Relaxed structures: Co3Pt2Ni3

A uniaxial stress strained Co3Pt2Ni3 along [010]. Positive strain is tensile. Indices refer to the conventional cell of the ordered crystal (Pm). On the hexagonal axes of the simpler crystal in which Co and Ni aren't told apart, [010] is of the type <11-20>. The atoms and the rest of the lattice relaxed, so that the only stress is the imposed one.

Co3Pt2Ni3 (Pm), +1.5% uniaxial strain along [010], spin-polarized, relaxed in PBEsol (VASP):
{"group": "Pm", "cell": {"a": 4.478, "b": 2.62, "c": 8.292, "beta": 100.49}, "sites": [["Co", "1a", 0.247, 0, 0.7338], ["Co", "1a", 0.4981, 0, 0.4995], ["Co", "1b", 0.256, 0.5, 0.267], ["Ni", "1a", 0.7544, 0, 0.2646], ["Ni", "1b", 0.0005, 0.5, 0.5008], ["Ni", "1b", 0.7441, 0.5, 0.7342], ["Pt", "1a", 0.0003, 0, 0.0008], ["Pt", "1b", 0.4994, 0.5, 0.9993]]}

Co3Pt2Ni3 (Pm), +3% uniaxial strain along [010], spin-polarized, relaxed in PBEsol (VASP):
{"group": "Pm", "cell": {"a": 4.453, "b": 2.658, "c": 8.274, "beta": 100.93}, "sites": [["Co", "1a", 0.2458, 0, 0.7338], ["Co", "1a", 0.498, 0, 0.4995], ["Co", "1b", 0.2575, 0.5, 0.2672], ["Ni", "1a", 0.7553, 0, 0.2645], ["Ni", "1b", 0.0002, 0.5, 0.5007], ["Ni", "1b", 0.7432, 0.5, 0.7343], ["Pt", "1a", 0.0005, 0, 0.0009], ["Pt", "1b", 0.4994, 0.5, 0.9992]]}

Co3Pt2Ni3 (Pm), +4.5% uniaxial strain along [010], spin-polarized, relaxed in PBEsol (VASP):
{"group": "Pm", "cell": {"a": 4.428, "b": 2.697, "c": 8.256, "beta": 101.4}, "sites": [["Co", "1a", 0.2443, 0, 0.7337], ["Co", "1a", 0.4976, 0, 0.4993], ["Co", "1b", 0.2595, 0.5, 0.2675], ["Ni", "1a", 0.7564, 0, 0.2644], ["Ni", "1b", 0.7422, 0.5, 0.7343], ["Ni", "1b", 0, 0.5, 0.5007], ["Pt", "1a", 0.0006, 0, 0.001], ["Pt", "1b", 0.4995, 0.5, 0.9991]]}

Co3Pt2Ni3 (Pm), +4.5% uniaxial strain along [010], other dimensions held, spin-polarized, relaxed in PBEsol (VASP):
{"group": "Pm", "cell": {"a": 4.5, "b": 2.697, "c": 8.31, "beta": 100.1}, "sites": [["Co", "1a", 0.246, 0, 0.7338], ["Co", "1a", 0.4983, 0, 0.4995], ["Co", "1b", 0.2575, 0.5, 0.267], ["Ni", "1a", 0.7554, 0, 0.2643], ["Ni", "1b", 0.0002, 0.5, 0.5007], ["Ni", "1b", 0.7426, 0.5, 0.7346], ["Pt", "1a", 0.0006, 0, 0.0009], ["Pt", "1b", 0.4995, 0.5, 0.9992]]}
